Relaxed structures: Pt2GeSi

Biaxial strain was applied to Pt2GeSi in the (001) plane. Positive strain is tensile. Indices refer to the conventional cell of the ordered crystal (Pmc21). The atoms and the rest of the lattice relaxed, so that the only stress is the imposed one.

Pt2GeSi (Pmc21), -3% biaxial strain in the (001) plane, relaxed in r2SCAN (VASP):
{"group": "Pmc2_1", "cell": {"a": 3.551, "b": 5.87, "c": 5.916}, "sites": [["Ge", "2b", 0.5, 0.1634, 0.8155], ["Pt", "2a", 0, 0.0684, 0.4957], ["Pt", "2b", 0.5, 0.4551, 0.508], ["Si", "2a", 0, 0.3281, 0.1807]]}

Pt2GeSi (Pmc21), -3% biaxial strain in the (001) plane, relaxed in PBE (VASP):
{"group": "Pmc2_1", "cell": {"a": 3.577, "b": 5.915, "c": 5.964}, "sites": [["Ge", "2b", 0.5, 0.1626, 0.8152], ["Pt", "2a", 0, 0.0694, 0.4964], ["Pt", "2b", 0.5, 0.4552, 0.5068], ["Si", "2a", 0, 0.329, 0.1816]]}

Pt2GeSi (Pmc21), -1.5% biaxial strain in the (001) plane, relaxed in r2SCAN (VASP):
{"group": "Pmc2_1", "cell": {"a": 3.606, "b": 5.961, "c": 5.798}, "sites": [["Ge", "2b", 0.5, 0.1628, 0.8166], ["Pt", "2a", 0, 0.0677, 0.4943], ["Pt", "2b", 0.5, 0.4538, 0.5075], ["Si", "2a", 0, 0.3311, 0.1815]]}

Pt2GeSi (Pmc21), -1.5% biaxial strain in the (001) plane, relaxed in PBE (VASP):
{"group": "Pmc2_1", "cell": {"a": 3.632, "b": 6.006, "c": 5.845}, "sites": [["Ge", "2b", 0.5, 0.1619, 0.8165], ["Pt", "2a", 0, 0.069, 0.4946], ["Pt", "2b", 0.5, 0.454, 0.5065], ["Si", "2a", 0, 0.3322, 0.1823]]}

Pt2GeSi (Pmc21), +1.5% biaxial strain in the (001) plane, relaxed in r2SCAN (VASP):
{"group": "Pmc2_1", "cell": {"a": 3.716, "b": 6.142, "c": 5.613}, "sites": [["Ge", "2b", 0.5, 0.161, 0.817], ["Pt", "2a", 0, 0.067, 0.4896], ["Pt", "2b", 0.5, 0.4535, 0.5082], ["Si", "2a", 0, 0.3373, 0.1852]]}

Pt2GeSi (Pmc21), +3% biaxial strain in the (001) plane, relaxed in r2SCAN (VASP):
{"group": "Pmc2_1", "cell": {"a": 3.771, "b": 6.233, "c": 5.543}, "sites": [["Ge", "2b", 0.5, 0.1596, 0.8156], ["Pt", "2a", 0, 0.0666, 0.4866], ["Pt", "2b", 0.5, 0.4545, 0.5089], ["Si", "2a", 0, 0.3409, 0.1888]]}

Pt2GeSi (Pmc21), +3% biaxial strain in the (001) plane, relaxed in PBE (VASP):
{"group": "Pmc2_1", "cell": {"a": 3.798, "b": 6.281, "c": 5.579}, "sites": [["Ge", "2b", 0.5, 0.1582, 0.8164], ["Pt", "2a", 0, 0.069, 0.4857], ["Pt", "2b", 0.5, 0.4544, 0.5083], ["Si", "2a", 0, 0.3437, 0.1896]]}

Pt2GeSi (Pmc21), +3% biaxial strain in the (001) plane, other dimensions held, relaxed in r2SCAN (VASP):
{"group": "Pmc2_1", "cell": {"a": 3.771, "b": 6.233, "c": 5.703}, "sites": [["Ge", "2b", 0.5, 0.1595, 0.8126], ["Pt", "2a", 0, 0.0678, 0.4829], ["Pt", "2b", 0.5, 0.4585, 0.5158], ["Si", "2a", 0, 0.339, 0.1887]]}

Pt2GeSi (Pmc21), +3% biaxial strain in the (001) plane, other dimensions held, relaxed in PBE (VASP):
{"group": "Pmc2_1", "cell": {"a": 3.798, "b": 6.281, "c": 5.749}, "sites": [["Ge", "2b", 0.5, 0.1582, 0.8132], ["Pt", "2a", 0, 0.07, 0.4821], ["Pt", "2b", 0.5, 0.4584, 0.5149], ["Si", "2a", 0, 0.3416, 0.1898]]}
